Relaxed structures: YTiS3

In YTiS3, every Ti atom was replaced by Mn, Fe or Co. Each began in the structure of YTiS3, and the atoms and the lattice relaxed within its symmetry.

YFeS3 (Pm-3m), spin-polarized, unstable to distortion according to a learned potential, relaxed in PBEsol (VASP):
{"group": "Pm-3m", "cell": {"a": 4.462}, "sites": [["Fe", "1a", 0, 0, 0], ["S", "3d", 0, 0, 0.5], ["Y", "1b", 0.5, 0.5, 0.5]]}
